Relaxed structures: Si3N4

One point defect at a time was put into Si3N4: N vacancy (site 2 of 2); Si vacancy; Li interstitial. The perfect cell has 28 atoms. Its lattice was held, and the atoms relaxed.

A neutral Li interstitial in Si3N4 (P63/m), 28-atom cell, relaxed in PBEsol (VASP):
{"group": "P-3", "cell": {"a": 7.627, "c": 5.822}, "sites": [["Li", "1b", 0, 0, 0.5], ["N", "2d", "1/3", "2/3", 0.3751], ["N", "2d", "1/3", "2/3", 0.8717], ["N", "6g", 0.0296, 0.699, 0.1244], ["N", "6g", 0.0298, 0.7082, 0.6235], ["Si", "6g", 0.1744, 0.7661, 0.3726], ["Si", "6g", 0.1746, 0.7679, 0.8753]]}
